Computed properties of CsRbO2 (Pmmm)

This crystal was built from RbO (Immm) by making a 2 + 2 superlattice of Rb and Cs (001) planes.

We optimised the atoms and lattice with plane-wave PBEsol in VASP, keeping the symmetry. We then ran the hybrid HSE06@PBE (GPAW) on the result. For comparison we relaxed it with the machine-learned potential MACE-MPA-0+D3(BJ).

Computing times, on virtual CPUs of a shared server
Method | k-points | One run
PBEsol (VASP) | 6×4×2 | not given
HSE06@PBE (GPAW) | 3×2×1 | 1.9 min on 6 CPUs
MACE-MPA-0+D3(BJ) | n/a | under 1 s on 1 CPU
One run is the wall time to compute the 16-atom cell from scratch, at fixed geometry with those k-points, plus any analysis of its bands, orbitals and charges, which differs between methods.

The HSE06@PBE k-mesh misses a band edge, which was reached by a step of 0.17 eV along the PBEsol bands. In PBEsol, the conduction edge lies off the points of symmetry and was only roughly located, which at times puts the electron mass 10% or more off.

Orthorhombic, Pmmm (No. 47), with a = 4.229 Å, b = 6.159 Å, c = 14.440 Å
O 4u (0, 0.378, 0.2618), 2o (1/2, 0.121, 0), 2p (1/2, 0.122, 1/2)
Cs 2q (0, 0, 0.1282), 2t (1/2, 1/2, 0.1331)
Rb 2q (0, 0, 0.3833), 2t (1/2, 1/2, 0.3777)

Cs has 6 O at 2.91 to 3.03 Å; Rb has 6 O at 2.80 to 2.92 Å.

Band gap (eV): PBEsol gives 1.78, HSE06@PBE gives 3.48
Formation energy (eV/atom): PBEsol gives −1.106, MACE-MPA-0+D3(BJ) gives −1.230
Volume per atom (Å³): PBEsol gives 23.51, MACE-MPA-0+D3(BJ) gives 24.78
Bulk modulus (GPa): MACE-MPA-0+D3(BJ) gives 24
Harmonic-mean electron mass (m_e): PBEsol gives 0.608
Harmonic-mean hole mass (m_e): PBEsol gives 2.19

In PBEsol the gap is indirect; the valence edge is mainly O p.

At 0 K, MACE-MPA-0+D3(BJ) finds no imaginary vibration in a supercell of 64 atoms.